Cu2CaGeS4 (I-42m)

Cu2CaGeS4 was derived from Cu2CdGeS4 (I-42m) by replacing Cd by Ca.

How was it computed?
Structure relaxed by r2SCAN in our DFT code. Also run on that structure: the hybrid HSE06 (our DFT code). Relaxed separately: PBEsol (our DFT code).

Computing times, on virtual CPUs of a shared AMD EPYC server
Method | k-points | One run
r2SCAN (our DFT code) | 7×7×7 | 69 s on 1 CPU
PBEsol (our DFT code) | 7×7×7 | 32 s on 1 CPU
revTPSS (VASP) | 7×7×7 | not given
HSE06 (our DFT code) | 4×4×4 | 77 s on 2 CPUs
PBE0 (our DFT code) | 4×4×4 | 77 s on 2 CPUs
One run is the wall time to compute the 8-atom cell from scratch, at fixed geometry with those k-points, plus any analysis of its bands, orbitals and charges, which differs between methods.

The formation energy's elemental references include the S8 molecule.

Where are the atoms?
The crystal is tetragonal (I-42m). Its primitive cell in POSCAR format:
Cu2CaGeS4
1.0
-2.9422 2.9422 4.716
2.9422 -2.9422 4.716
2.9422 2.9422 -4.716
S Cu Ge Ca
4 2 1 1
Direct
0.1445 0.5714 0
0.4286 0.4286 0.5732
0.5714 0.1445 0
0.8555 0.8555 0.4268
0.25 0.75 0.5
0.75 0.25 0.5
0.5 0.5 0
0 0 0

What does the calculation predict?
Band gap (eV): r2SCAN gives 1.61, HSE06 gives 2.52, PBEsol gives 1.18
Formation energy (eV/atom): r2SCAN gives −0.887, PBEsol gives −0.775
Volume per atom (Å³): r2SCAN gives 20.41, PBEsol gives 19.98
Bulk modulus (GPa): PBEsol gives 67
Harmonic-mean electron mass (m_e): PBEsol gives 0.223
Harmonic-mean hole mass (m_e): r2SCAN gives 0.90, PBEsol gives 0.79

In r2SCAN the gap is indirect; the valence edge is mainly Cu d and S p. PBE0 typically makes a semiconductor's gap 0.5 eV too wide. The hybrid PBE0 in our DFT code disagrees on the band gap, giving 3.20 eV.

What is known of its stability?
At 0 K, PBEsol finds it unstable, with imaginary vibration at the zone centre (down to 55i cm⁻¹), though PBEsol in the program VASP finds no imaginary vibration at the zone centre.